Orthorhombic Sn2SiC3 from first principles

Sn2SiC3 was built from SiC (P63mc) by replacing 66.7% of the Si by Sn in an ordered pattern.

We optimised the atoms and lattice with plane-wave PBEsol in VASP, keeping the symmetry. We then ran G0W0@PBE (VASP) on the result. For comparison we relaxed it with the machine-learned potential MACE-MPA-0.

Computing times, on virtual CPUs of a shared server
Method | k-points | One run
PBEsol (VASP) | 5×5×5 | not given
rSCAN (GPAW) | 5×5×5 | 3.8 min on 6 CPUs
PBE0@PBE (GPAW) | 3×3×3 | 3 min on 2 CPUs
G0W0@PBE (VASP) | 2×2×2 | not given
MACE-MPA-0 | n/a | under 1 s on 1 CPU
One run is the wall time to compute the 12-atom cell from scratch, at fixed geometry with those k-points, plus any analysis of its bands, orbitals and charges, which differs between methods.

The G0W0@PBE gap is rough, as its k-mesh is coarse. The formation energy's elemental references include diamond-cubic C.

Property | PBEsol | G0W0@PBE | MACE-MPA-0
Band gap (eV) | 2.24 | 2.94 | n/a
Formation energy (eV/atom) | 0.427 | n/a | 0.421
Volume per atom (Å³) | 13.78 | n/a | 14.24
Mean static permittivity | 12.8 | n/a | n/a
Bulk modulus (GPa) | 162 | n/a | 149

In PBEsol the valence edge is mainly C p. The hybrid PBE0@PBE in the program GPAW disagrees on the band gap, giving 3.86 eV.

At 0 K, PBEsol finds no imaginary vibration at the zone centre. In PBEsol it is unstable against its elements.

The crystal is orthorhombic (Cmc21). Its primitive cell in extended XYZ format, in Å:
12
Lattice="0 0 5.536 0.0049 5.8747 0 -5.0852 -2.9416 0" pbc="T T T"
C -0.166 1.864 4.939
C -3.21 1.853 4.67
C -1.697 -0.788 4.939
C -3.383 3.721 2.171
C -1.871 1.08 1.902
C -4.914 1.069 2.171
Sn -0.052 1.934 2.768
Sn -1.701 -0.921 2.768
Sn -3.38 3.855 5.536
Sn -5.028 1 5.536
Si -3.342 1.929 2.752
Si -1.739 1.004 5.52